Ta2FeC2 (P4/mbm)

The starting structure is that of Ta2OsB2 (P4/mnc), with Os replaced by Fe, and B replaced by C.

Method
VASP relaxed the atoms and the lattice in PBE, with PBE PAW potentials (C, Fe_pv, Ta_pv), a 520 eV cutoff, Gaussian smearing of 0.1 eV and 5×5×4 k-points along the computed cell's own vectors. The spins are collinear and spin–orbit coupling is left out, so no moment has an orbital part. An atom's moment is the part within a sphere round it, so the atoms' moments needn't add up to the cell's. In a test, such moments on V to Ni lay typically 0.2 to 0.4 μB from measured ordered moments. In a test, a search of spin orders like the one below ended with antiparallel spins for three in four known antiferromagnets, and with parallel ones for seven in eight ferromagnets.

Computing times, on virtual CPUs of a shared Intel Xeon server
Method | k-points | Work | Runs | Total CPU time
PBE (VASP) | 5×5×4 | 1 cell of 20 atoms, relaxed | 5 | 75 min
A total includes any relaxation, mostly from another method's geometry, and further runs for band edges, spin states, other properties or references, whose cells and meshes can differ.

The PBE formation energy is against the pure elements, each relaxed by the same method, and has no fitted corrections. In a test on known compounds, such values lay typically 0.05 eV per atom from measured enthalpies, and over 0.18 in one case of ten. It doesn't show whether the crystal is stable against other compounds.

Structure
The crystal is tetragonal, P4/mbm (No. 127), with a = 5.975 Å, c = 3.048 Å. These and the sites are of the conventional cell, and the computed one has 20 atoms.

Element | Site | Position | Spin moment in PBE (μB)
C | 4h | 0.1529, 0.3471, 1/2 | 0.01
Fe | 2b | 0, 0, 1/2 | 1.73
Ta | 4g | 0.3387, 0.1613, 0 | 0.01

Results
Property | Method and value
Net spin moment of the 20-atom cell | PBE gives 7.11 μB
Formation energy | PBE gives −0.131 eV/atom
Volume | PBE gives 10.88 Å³ per atom

In PBE the state given has parallel spins, and no gap or one of under 0.1 eV. Its spins started with sizes of 3 μB on Fe. The crystal was first relaxed from a start with parallel spins, and two other patterns of signs were then tried at that geometry. The first state is the one given. The nearest other had antiparallel spins that cancel, and lay 50 meV per atom of Fe above it. An order that wasn't tried may lie lower. The relaxation kept the symmetry of the atoms and their starting spins. Any distortions of under 0.02 Å were then averaged out. The crystal started in the space group P4/mnc and ended in P4/mbm.